Relaxed structures: Cr2SiO4

In Cr2SiO4, one Si atom in 4 was replaced by B or Ge. All runs used one cell of 28 atoms, in which the atoms and the lattice relaxed.

Cr2SiO4 (Fdd2), spin-polarized, relaxed in PBE (VASP):
{"group": "Fdd2", "cell": {"a": 5.748, "b": 11.068, "c": 9.939}, "sites": [["Cr", "8a", 0, 0, 0.6267], ["Cr", "8a", 0, 0, 0.873], ["O", "16b", 0.0779, 0.326, 0.3978], ["O", "16b", 0.078, 0.174, 0.6023], ["Si", "8a", 0, 0, 0.25]]}

B substituting for Si in Cr2SiO4 (Fdd2), 1 in 4, spin-polarized, relaxed in PBE (VASP):
28
Lattice="-0.0142 -5.6447 0 -5.5146 -0.0142 -4.7925 5.5146 0.0142 -4.7925" pbc="T T T"
O 0.812 -1.076 -8.585
O -0.861 -4.772 -8.521
Cr 0.017 -2.912 -8.356
Si -2.761 -1.418 -7.144
O 1.954 -5.12 -6.399
O 3.54 -3.332 -6.399
O -3.592 -2.448 -6.154
Cr 2.754 -1.404 -6.172
O -1.93 -0.388 -6.154
Cr 0.017 -5.561 -6.114
O 0.841 -1.827 -5.876
O -0.916 -3.731 -5.685
Cr -2.768 -4.241 -5.201
Si 0.026 -2.734 -4.784
Si 5.481 -0.074 -4.784
O -0.819 -1.747 -3.793
Cr 2.747 -4.226 -3.677
O 0.839 -3.695 -3.729
Cr -0.038 -5.555 -3.564
Cr -2.761 -1.418 -3.628
O -2.028 -5.122 -3.5
O -3.508 -3.359 -3.5
O 3.633 -2.364 -3.366
O 1.875 -0.444 -3.366
B -2.768 -4.241 -2.444
Cr -0.038 -2.906 -1.321
O -0.848 -0.996 -1.084
O 0.895 -4.736 -0.892

Ge substituting for Si in Cr2SiO4 (Fdd2), 1 in 4, spin-polarized, relaxed in PBE (VASP):
28
Lattice="0.0001 -5.7978 0 -5.5342 0.0001 -5.0206 5.5342 -0.0001 -5.0206" pbc="T T T"
O -0.831 -4.766 -9.02
O 0.84 -0.96 -9.025
Cr -0.012 -2.863 -8.837
O -3.602 -2.448 -6.52
O -1.932 -0.451 -6.52
O 1.917 -5.402 -6.385
O 3.618 -3.295 -6.385
Cr -2.767 -4.348 -6.303
Cr 2.767 -1.449 -6.266
Cr -0.012 -0.036 -6.224
O -0.831 -3.931 -6.041
O 0.84 -1.939 -6.037
Si 0 -2.935 -5.021
O 0.832 -3.93 -4
O -0.84 -1.939 -4.005
Cr -2.767 -1.449 -3.777
Cr 0.012 -0.036 -3.817
O -1.917 -5.402 -3.656
Cr 2.767 -4.348 -3.736
O -3.617 -3.295 -3.656
O 3.602 -2.448 -3.521
O 1.932 -0.451 -3.521
Ge -2.767 -4.348 -2.51
Si 2.767 -1.449 -2.51
Cr 0.012 -2.863 -1.203
O 0.832 -4.766 -1.02
O -0.84 -0.96 -1.017
Si 0 -5.762 0
